Computed properties of In4GaAlP6 (P3m1)

This crystal was modelled from In4GaAlN6 (P3m1; itself made from InN by substitution) by replacing N by P.

The geometry is from PBEsol (420 eV cutoff) under symmetry constraints. Single-point runs followed with the hybrid PBE0. Values from the machine-learned potential PET-OMAD-S follow a separate relaxation.

Computing times, on virtual CPUs of a shared Intel Xeon (Granite Rapids) server
Method | k-points | One run
PBEsol | 8×8×2 | 1.9 min on 1 CPU
PBE0 | 4×4×1 | 2.9 min on 1 CPU
PET-OMAD-S | n/a | under 1 s on 1 CPU
One run is the wall time to compute the 12-atom cell from scratch, at fixed geometry with those k-points, plus any analysis of its bands, orbitals and charges, which differs between methods.

The formation energy's elemental references include orthorhombic P. The hardness isn't simulated, but is estimated as 0.151 times the shear modulus, by Teter's empirical rule. In tests on known covalent crystals, that was typically within 20% of the measured hardness, and at times 50% off. It leaves out the hardening of real samples by alloying, dopants and other defects.

The crystal is trigonal (P3m1). Its primitive cell in fractional coordinates:
a, b, c = 4.045, 4.045, 20.016 Å; α, β, γ = 90°, 90°, 120°
P 0 0 0.2977
P 0.6667 0.3333 0.1251
P 0 0 0.6262
P 0.6667 0.3333 0.4712
P 0 0 0.9525
P 0.6667 0.3333 0.7797
Al 0.6667 0.3333 0.6614
Ga 0 0 0.5074
In 0 0 0.1709
In 0.6667 0.3333 0.9983
In 0.6667 0.3333 0.3437
In 0 0 0.8258

Property | PBEsol | PBE0 | PET-OMAD-S
Band gap (eV) | 0.50 | 2.03 | n/a
Formation energy (eV/atom) | −0.271 | n/a | −0.267
Volume per atom (Å³) | 23.64 | n/a | 23.67
Bulk modulus (GPa) | 72 | n/a | 70
Vickers hardness estimate (GPa) | 5.3 | n/a | 5.0

In PBEsol the gap is direct; the valence edge is mainly P p; the conduction edge is mainly Ga s and P s.

At 0 K, PBEsol finds no imaginary vibration at the zone centre.